Relaxed structures: Ti2AlO4

Hydrostatic pressure was applied to Ti2AlO4. The atoms and the lattice relaxed at each pressure.

Ti2AlO4 (Fd-3m), unstable to distortion according to a learned potential, relaxed in PBEsol (VASP):
{"group": "Fd-3m", "origin": 2, "cell": {"a": 8.269}, "sites": [["Al", "8b", 0.125, 0.125, 0.625], ["O", "32e", 0.0018, 0.0018, 0.7482], ["Ti", "16c", 0, 0, 0]]}

Ti2AlO4 (Fd-3m), at 3 GPa, relaxed in PBEsol (VASP):
{"group": "Fd-3m", "origin": 2, "cell": {"a": 8.234}, "sites": [["Al", "8b", 0.125, 0.125, 0.625], ["O", "32e", 0.0018, 0.0018, 0.7482], ["Ti", "16c", 0, 0, 0]]}

Ti2AlO4 (Fd-3m), at 6 GPa, relaxed in PBEsol (VASP):
{"group": "Fd-3m", "origin": 2, "cell": {"a": 8.2}, "sites": [["Al", "8b", 0.125, 0.125, 0.625], ["O", "32e", 0.0018, 0.0018, 0.7482], ["Ti", "16c", 0, 0, 0]]}

Ti2AlO4 (Fd-3m), at 9 GPa, relaxed in PBEsol (VASP):
{"group": "Fd-3m", "origin": 2, "cell": {"a": 8.168}, "sites": [["Al", "8b", 0.125, 0.125, 0.625], ["O", "32e", 0.0018, 0.0018, 0.7482], ["Ti", "16c", 0, 0, 0]]}

Ti2AlO4 (Fd-3m), at 12 GPa, relaxed in PBEsol (VASP):
{"group": "Fd-3m", "origin": 2, "cell": {"a": 8.137}, "sites": [["Al", "8b", 0.125, 0.125, 0.625], ["O", "32e", 0.0018, 0.0018, 0.7482], ["Ti", "16c", 0, 0, 0]]}
